Relaxed structures: PbCd4Se2Te3

In PbCd4Se2Te3, every Cd atom was replaced by Mg, Mn, Zn or Hg. Each began in the structure of PbCd4Se2Te3, and the atoms and the lattice relaxed within its symmetry.

PbCd4Se2Te3 (I-4m2), unstable to distortion according to a learned potential, relaxed in PBEsol (VASP):
{"group": "I-4m2", "cell": {"a": 4.521, "c": 33.105}, "sites": [["Cd", "4e", 0, 0, 0.114], ["Cd", "4e", 0, 0, 0.2998], ["Pb", "2b", 0, 0, 0.5], ["Se", "4f", 0, 0.5, 0.6571], ["Te", "2c", 0, 0.5, 0.25], ["Te", "4f", 0, 0.5, 0.064]]}

PbCd4Se2Te3 (I-4m2), unstable to distortion according to a learned potential, relaxed in MS0 (VASP):
{"group": "I-4m2", "cell": {"a": 4.542, "c": 33.411}, "sites": [["Cd", "4e", 0, 0, 0.1132], ["Cd", "4e", 0, 0, 0.2994], ["Pb", "2b", 0, 0, 0.5], ["Se", "4f", 0, 0.5, 0.6569], ["Te", "2c", 0, 0.5, 0.25], ["Te", "4f", 0, 0.5, 0.0635]]}

PbMg4Se2Te3 (I-4m2), unstable to distortion according to a learned potential, relaxed in PBEsol (VASP):
{"group": "I-4m2", "cell": {"a": 4.473, "c": 32.395}, "sites": [["Mg", "4e", 0, 0, 0.1164], ["Mg", "4e", 0, 0, 0.3004], ["Pb", "2b", 0, 0, 0.5], ["Se", "4f", 0, 0.5, 0.6579], ["Te", "2c", 0, 0.5, 0.25], ["Te", "4f", 0, 0.5, 0.0658]]}

PbMn4Se2Te3 (I-4m2), spin-polarized, unstable to distortion according to a learned potential, relaxed in PBEsol (VASP):
{"group": "I-4m2", "cell": {"a": 4.361, "c": 31.5}, "sites": [["Mn", "4e", 0, 0, 0.1183], ["Mn", "4e", 0, 0, 0.3008], ["Pb", "2b", 0, 0, 0.5], ["Se", "4f", 0, 0.5, 0.6585], ["Te", "2c", 0, 0.5, 0.25], ["Te", "4f", 0, 0.5, 0.0693]]}

PbZn4Se2Te3 (I-4m2), unstable to distortion according to a learned potential, relaxed in PBEsol (VASP):
{"group": "I-4m2", "cell": {"a": 4.226, "c": 31.846}, "sites": [["Pb", "2b", 0, 0, 0.5], ["Se", "4f", 0, 0.5, 0.6603], ["Te", "2c", 0, 0.5, 0.25], ["Te", "4f", 0, 0.5, 0.0706], ["Zn", "4e", 0, 0, 0.1187], ["Zn", "4e", 0, 0, 0.2982]]}

PbHg4Se2Te3 (I-4m2), unstable to distortion according to a learned potential, relaxed in PBEsol (VASP):
{"group": "I-4m2", "cell": {"a": 4.548, "c": 33.161}, "sites": [["Hg", "4e", 0, 0, 0.1133], ["Hg", "4e", 0, 0, 0.2994], ["Pb", "2b", 0, 0, 0.5], ["Se", "4f", 0, 0.5, 0.6569], ["Te", "2c", 0, 0.5, 0.25], ["Te", "4f", 0, 0.5, 0.0636]]}

PbHg4Se2Te3 (I-4m2), unstable to distortion according to a learned potential, relaxed in MS0 (VASP):
{"group": "I-4m2", "cell": {"a": 4.55, "c": 33.222}, "sites": [["Hg", "4e", 0, 0, 0.1128], ["Hg", "4e", 0, 0, 0.2986], ["Pb", "2b", 0, 0, 0.5], ["Se", "4f", 0, 0.5, 0.6571], ["Te", "2c", 0, 0.5, 0.25], ["Te", "4f", 0, 0.5, 0.064]]}

PbMn4Se2Te3 (I-4m2), held on the lattice of PbCd4Se2Te3, spin-polarized, relaxed in r2SCAN (VASP):
{"group": "I-4m2", "cell": {"a": 4.569, "c": 33.343}, "sites": [["Mn", "4e", 0, 0, 0.1166], ["Mn", "4e", 0, 0, 0.3], ["Pb", "2b", 0, 0, 0.5], ["Se", "4f", 0, 0.5, 0.6582], ["Te", "2c", 0, 0.5, 0.25], ["Te", "4f", 0, 0.5, 0.0673]]}

PbMn4Se2Te3 (I-4m2), held on the lattice of PbCd4Se2Te3, spin-polarized, relaxed in PBEsol (VASP):
{"group": "I-4m2", "cell": {"a": 4.523, "c": 33.084}, "sites": [["Mn", "4e", 0, 0, 0.117], ["Mn", "4e", 0, 0, 0.3002], ["Pb", "2b", 0, 0, 0.5], ["Se", "4f", 0, 0.5, 0.6582], ["Te", "2c", 0, 0.5, 0.25], ["Te", "4f", 0, 0.5, 0.0681]]}
